Relaxed structures: CSi3

Films of CSi3 with (100) faces were cut to different thicknesses. Each has the bulk's composition, and bare surfaces. The in-plane lattice was held at the bulk's, and all atoms relaxed.

The (100) surface of CSi3 (Fmm2), 5.1 Å film, relaxed in PBE (GPAW):
12
Lattice="6.0889 0.0011 0 -0.4045 6.0754 0 0 0 16.3998" pbc="T T F"
Si 4.169 4.457 6.286
Si 3.701 2.047 6.56
Si 1.796 3.829 6.56
C 1.897 2.028 6.723
Si 4.869 0.769 8.2
Si 1.107 1.183 8.2
Si 0.443 4.91 8.2
C 4.561 4.876 8.2
C 1.897 2.028 9.677
Si 3.701 2.047 9.839
Si 1.796 3.829 9.839
Si 4.169 4.457 10.114

The (100) surface of CSi3 (Fmm2), 6.8 Å film, relaxed in PBE (GPAW):
16
Lattice="6.0889 0.0011 0 -0.4045 6.0754 0 0 0 18.0997" pbc="T T F"
Si 4.168 4.455 6.241
Si 3.72 2.104 6.698
Si 1.851 3.852 6.698
C 1.923 2.056 6.89
C 4.621 4.94 8.148
Si 4.889 0.777 8.204
Si 0.45 4.93 8.204
Si 1.116 1.193 8.314
Si 3.958 4.231 9.786
Si 3.696 1.892 9.896
Si 1.642 3.814 9.896
C 1.779 1.901 9.952
C 4.766 5.094 11.21
Si 5.098 0.815 11.402
Si 0.474 5.141 11.402
Si 1.325 1.417 11.859

The (100) surface of CSi3 (Fmm2), 8.5 Å film, relaxed in PBE (GPAW):
20
Lattice="6.0889 0.0011 0 -0.4045 6.0754 0 0 0 19.7996" pbc="T T F"
Si 4.19 4.479 6.355
Si 3.735 2.105 6.695
Si 1.851 3.867 6.695
C 1.937 2.071 6.83
Si 4.907 0.792 8.178
Si 1.132 1.21 8.248
Si 0.463 4.949 8.178
C 4.637 4.957 8.264
C 1.799 1.923 9.9
Si 3.737 1.884 9.9
Si 1.631 3.854 9.9
Si 3.971 4.245 9.9
C 4.637 4.957 11.535
Si 4.907 0.792 11.621
Si 1.132 1.21 11.552
Si 0.463 4.949 11.621
C 1.937 2.071 12.97
Si 3.735 2.105 13.104
Si 1.851 3.867 13.104
Si 4.19 4.479 13.444

The (100) surface of CSi3 (Fmm2), 10.2 Å film, relaxed in PBE (GPAW):
24
Lattice="6.0889 0.0011 0 -0.4045 6.0754 0 0 0 21.4995" pbc="T T F"
Si 4.195 4.485 6.363
Si 3.745 2.11 6.706
Si 1.856 3.877 6.706
C 1.946 2.08 6.875
Si 4.919 0.798 8.178
Si 0.469 4.961 8.178
Si 1.14 1.219 8.288
C 4.647 4.968 8.276
C 1.814 1.939 9.947
Si 3.753 1.894 9.881
Si 1.64 3.871 9.881
Si 3.982 4.257 9.905
Si 4.887 0.834 11.619
Si 1.14 1.218 11.594
Si 0.507 4.932 11.619
C 4.656 4.978 11.553
C 1.805 1.929 13.223
Si 3.982 4.257 13.212
Si 3.715 1.924 13.322
Si 1.672 3.835 13.322
C 4.788 5.119 14.625
Si 5.102 0.84 14.794
Si 0.498 5.147 14.794
Si 1.353 1.446 15.137
